Cr7AgO12 (Im-3)

The starting structure is that of NaMn7O12 (Im-3), with Mn replaced by Cr, and Na replaced by Ag.

VASP relaxed the atoms and the lattice in PBE+U, with PBE PAW potentials (O, Cr_pv, Ag), a 520 eV cutoff, Gaussian smearing of 0.05 eV, U = 3.7 eV on Cr d and 4×4×4 k-points along the computed cell's own vectors. r2SCAN was run once at that geometry, with no U, from the same starting spins. Its potential for Cr has the 3p shell in the core. The spins are collinear and spin–orbit coupling is left out, so no moment has an orbital part. An atom's moment is the part within a sphere round it, so the atoms' moments needn't add up to the cell's. In a test, such moments on V to Ni lay typically 0.2 to 0.4 μB from measured ordered moments. In a test, a search of spin orders like the one below ended with antiparallel spins for three in four known antiferromagnets, and with parallel ones for seven in eight ferromagnets.

Computing times, on virtual CPUs of a shared Intel Xeon server
Method | k-points | Work | Runs | Total CPU time
PBE+U (VASP) | 4×4×4 | 1 cell of 20 atoms, relaxed | 5 | 1.9 h
r2SCAN (VASP) | 4×4×4 | 1 cell of 20 atoms, fixed geometry | 1 | 11 min
A total includes any relaxation, mostly from another method's geometry, and further runs for band edges, spin states, other properties or references, whose cells and meshes can differ.

A machine-learned potential finds that the relaxed structure, once disturbed, distorts and gains about 47 meV per atom or more. In a metal, r2SCAN tends to overstate moments. The PBE+U formation energy is against the pure elements, each relaxed by the same method but with no U on Cr. It includes the fitted corrections of Wang et al. (2021) that the Materials Project uses: −0.687 eV for each O and −1.999 eV for each Cr. In a test on known compounds, such values lay typically 0.05 eV per atom from measured enthalpies, and over 0.18 in one case of ten. It doesn't show whether the crystal is stable against other compounds.

Property | Method and value
Net spin moment of the 20-atom cell | PBE+U gives 19.00 μB, r2SCAN gives 19.00 μB
Formation energy | PBE+U gives −1.937 eV/atom
Volume | PBE+U gives 10.40 Å³ per atom

In PBE+U the state given has parallel spins, and no gap or one of under 0.1 eV. Its spins started with sizes of 4 μB on Cr. The crystal was first relaxed from a start with parallel spins, and two other patterns of signs were then tried at that geometry. The first state is the one given. The nearest other had antiparallel spins that don't cancel, with a net moment of 1.00 μB for this cell, and lay 63 meV per atom of Cr above it. An order that wasn't tried may lie lower. The relaxation kept the symmetry of the atoms and their starting spins. Any distortions of under 0.02 Å were then averaged out.

The crystal is cubic, Im-3 (No. 204), with a = 7.465 Å. These and the sites are of the conventional cell, and the computed one has 20 atoms.

Element | Site | Position | Spin moment in PBE+U (μB) | Spin moment in r2SCAN (μB)
O | 24g | 0, 0.1862, 0.3155 | −0.15 | −0.10
Cr | 8c | 1/4, 1/4, 1/4 | 2.82 | 2.69
Cr | 6b | 0, 0, 1/2 | 3.04 | 2.99
Ag | 2a | 0, 0, 0 | −0.09 | −0.04